Relaxed structures: SiO2

The crystal structure of SiO2 was changed from rutile to fluorite, P3121 or I-42d. The composition was held, and the atoms and the lattice relaxed within each structure's symmetry.

SiO2 (P42/mnm), relaxed in PBEsol (GPAW):
{"group": "P4_2/mnm", "cell": {"a": 4.21, "c": 2.693}, "sites": [["O", "4f", 0.1941, 0.8059, 0.5], ["Si", "2a", 0, 0, 0]]}

SiO2 (Fm-3m), unstable to distortion according to a learned potential, relaxed in PBEsol (GPAW):
{"group": "Fm-3m", "cell": {"a": 4.558}, "sites": [["O", "8c", 0.25, 0.25, 0.25], ["Si", "4a", 0, 0, 0]]}

SiO2 (P3121), relaxed in LDA (Quantum ESPRESSO):
{"group": "P3_121", "cell": {"a": 4.862, "c": 5.363}, "sites": [["O", "6c", 0.1334, 0.7227, 0.4445], ["Si", "3a", 0, 0.4641, "2/3"]]}

SiO2 (I-42d), relaxed in LDA (Quantum ESPRESSO):
{"group": "I-42d", "cell": {"a": 4.916, "c": 7.285}, "sites": [["O", "8d", 0.1018, 0.25, 0.125], ["Si", "4a", 0, 0, 0]]}
